Relaxed structures: B2S3

In B2S3, every S atom was replaced by O, Se or Te. Each began in the structure of B2S3, and the atoms and the lattice relaxed within its symmetry.

B2S3 (R-3c), relaxed in r2SCAN+rVV10 (VASP):
{"group": "R-3c", "cell": {"a": 5.435, "c": 20.899}, "sites": [["B", "12c", 0, 0, 0.0838], ["S", "18e", 0, 0.3309, 0.25]]}

B2S3 (R-3c), relaxed in rev-vdW-DF2 (VASP):
{"group": "R-3c", "cell": {"a": 5.438, "c": 20.597}, "sites": [["B", "12c", 0, 0, 0.0838], ["S", "18e", 0, 0.3291, 0.25]]}

B2S3 (R-3c), relaxed in LDA (GPAW):
{"group": "R-3c", "cell": {"a": 5.358, "c": 20.181}, "sites": [["B", "12c", 0, 0, 0.0838], ["S", "18e", 0, 0.3256, 0.75]]}

B2S3 (R-3c), relaxed in vdW-DF (SIESTA):
{"group": "R-3c", "cell": {"a": 5.572, "c": 21.965}, "sites": [["B", "12c", 0, 0, 0.0837], ["S", "18e", 0, 0.3321, 0.25]]}

B2O3 (R-3c), relaxed in r2SCAN+rVV10 (VASP):
{"group": "R-3c", "cell": {"a": 4.36, "c": 17.497}, "sites": [["B", "12c", 0, 0, 0.0849], ["O", "18e", 0, 0.3774, 0.75]]}

B2O3 (R-3c), relaxed in rev-vdW-DF2 (VASP):
{"group": "R-3c", "cell": {"a": 4.386, "c": 17.963}, "sites": [["B", "12c", 0, 0, 0.0846], ["O", "18e", 0, 0.3779, 0.25]]}

B2Se3 (R-3c), relaxed in r2SCAN+rVV10 (VASP):
{"group": "R-3c", "cell": {"a": 5.814, "c": 21.798}, "sites": [["B", "12c", 0, 0, 0.0836], ["Se", "18e", 0, 0.3266, 0.25]]}

B2Se3 (R-3c), relaxed in rev-vdW-DF2 (VASP):
{"group": "R-3c", "cell": {"a": 5.829, "c": 21.481}, "sites": [["B", "12c", 0, 0, 0.0835], ["Se", "18e", 0, 0.3242, 0.75]]}

B2Te3 (R-3c), relaxed in r2SCAN+rVV10 (VASP):
{"group": "R-3c", "cell": {"a": 6.421, "c": 22.979}, "sites": [["B", "12c", 0, 0, 0.0833], ["Te", "18e", 0, 0.324, 0.75]]}

B2Te3 (R-3c), relaxed in rev-vdW-DF2 (VASP):
{"group": "R-3c", "cell": {"a": 6.432, "c": 22.511}, "sites": [["B", "12c", 0, 0, 0.0832], ["Te", "18e", 0, 0.3216, 0.25]]}

B2Te3 (R-3c), relaxed in LDA (GPAW):
{"group": "R-3c", "cell": {"a": 6.299, "c": 21.952}, "sites": [["B", "12c", 0, 0, 0.0831], ["Te", "18e", 0, 0.3194, 0.75]]}

B2Te3 (R-3c), relaxed in vdW-DF (SIESTA):
{"group": "R-3c", "cell": {"a": 6.629, "c": 24.697}, "sites": [["B", "12c", 0, 0, 0.0833], ["Te", "18e", 0, 0.3274, 0.25]]}
